Crystal record: Rb2Si3Te5 (C2/m)

Rb2Si3Te5 was built from Rb2Ge3Te5 (C2/m) by replacing Ge by Si.

How was it computed?
The DFT code relaxed the cell in r2SCAN, with the DFT code's soft PAW datasets, plane waves to 500 eV, Gaussian smearing of 0.02 eV. A copy was also relaxed with the hybrid HSE06, PBEsol and the machine-learned potential PET-MAD-S 1.6.

Computing times, on virtual CPUs of a shared AMD EPYC server
Method | k-points | One run
r2SCAN | 6×6×6 | 1.7 min on 2 CPUs
PBEsol | 6×6×6 | 2 min on 1 CPU
r2SCAN+SOC | 6×6×6 | 1.8 min on 4 CPUs
HSE06 | 4×4×4 | 53 s on 4 CPUs
HISS | 4×4×4 | 53 s on 4 CPUs
PET-MAD-S 1.6 | n/a | under 1 s on 1 CPU
One run is the wall time to compute the 10-atom cell from scratch, at fixed geometry with those k-points, plus any analysis of its bands, orbitals and charges, which differs between methods. Semilocal runs correct the energies, forces and stresses of HSE06 and HISS for a coarse k-mesh, and a single run's time leaves them out.

Spin-orbit coupling is left out of the properties listed below, though the crystal holds Te. The HSE06 k-mesh is coarse, which can put its gap about 0.1 eV off.

Where are the atoms?
The crystal is monoclinic (C2/m). Its primitive cell in extended XYZ format, in Å:
10
Lattice="0 -4.2563 0 -8.4715 2.1281 0.0266 -3.1154 2.1281 -9.7531" pbc="T T T"
Si 0 0 0
Si -7.638 0 -2.908
Si -3.949 0 -6.818
Rb -3.99 -2.128 -2.54
Rb -7.596 2.128 -7.187
Te -5.793 0 -4.863
Te -2.294 -2.128 -6.971
Te -9.292 2.128 -2.755
Te -5.019 0 -9.155
Te -6.568 0 -0.572

What is known of its stability?
At 0 K, PBEsol finds no imaginary vibration at the zone centre.

What does the calculation predict?
Property | r2SCAN | HSE06 | PBEsol | PET-MAD-S 1.6
Band gap (eV) | 0.03 | 0.25 | 0.00 | n/a
Formation energy (eV/atom) | −0.335 | −0.312 | −0.275 | −0.352
Volume per atom (Å³) | 35.20 | 35.28 | 33.78 | 34.74
Bulk modulus (GPa) | 20 | n/a | 20 | 20
Shear modulus (GPa) | 7 | n/a | 7 | 8
Debye temperature from elasticity (K) | 134 | n/a | 130 | 137
Highest TO phonon at Γ (cm⁻¹) | n/a | n/a | 313 | 324